Magnetic moments of Gd3Rh5B2 (P4/mbm)

The starting structure is that of Sc3Rh5B2 (P4/mbm), with Sc replaced by Gd.

Method
VASP relaxed the atoms and the lattice in PBE+U, with PBE PAW potentials (B, Rh_pv, Gd), a 520 eV cutoff, Gaussian smearing of 0.1 eV, U = 6 eV on Gd f and 3×3×8 k-points along the computed cell's own vectors. The spins are collinear and spin–orbit coupling is left out, so no moment has an orbital part. An atom's moment is the part within a sphere round it, so the atoms' moments needn't add up to the cell's. In a test, a search of spin orders like the one below ended with antiparallel spins for three in four known antiferromagnets, and with parallel ones for seven in eight ferromagnets.

Computing times, on virtual CPUs of a shared Intel Xeon server
Method | k-points | Work | Runs | Total CPU time
PBE+U (VASP) | 3×3×8 | 1 cell of 20 atoms, relaxed | 4 | 20 h
A total includes any relaxation, mostly from another method's geometry, and further runs for band edges, spin states, other properties or references, whose cells and meshes can differ.

The PBE+U formation energy is against the pure elements, each relaxed by the same method, and has no fitted corrections. In a test on known compounds, such values lay typically 0.05 eV per atom from measured enthalpies, and over 0.18 in one case of ten. It doesn't show whether the crystal is stable against other compounds.

Structure
The crystal is tetragonal, P4/mbm (No. 127), with a = 9.930 Å, c = 3.285 Å. These and the sites are of the conventional cell, and the computed one has 20 atoms.

Element | Site | Position | Spin moment in PBE+U (μB)
B | 4g | 0.3802, 0.1198, 0 | 0.00
Rh | 8j | 0.2343, 0.0714, 1/2 | −0.09
Rh | 2c | 0, 1/2, 1/2 | −0.08
Gd | 4g | 0.1746, 0.3254, 0 | 6.91
Gd | 2a | 0, 0, 0 | 6.92

Results
Property | Method and value
Net spin moment of the 20-atom cell | PBE+U gives 42.60 μB
Formation energy | PBE+U gives −0.686 eV/atom
Volume | PBE+U gives 16.19 Å³ per atom

In PBE+U the state given has parallel spins, and no gap or one of under 0.1 eV. Its spins started with sizes of 7 μB on Gd. The crystal was first relaxed from a start with parallel spins, and two other patterns of signs were then tried at that geometry. The first state is the one given. The nearest other had antiparallel spins that don't cancel, with a net moment of 14.20 μB for this cell, and lay 2 meV per atom of Gd above it. So small a difference leaves the true order open. The relaxation kept the symmetry of the atoms and their starting spins. Any distortions of under 0.02 Å were then averaged out.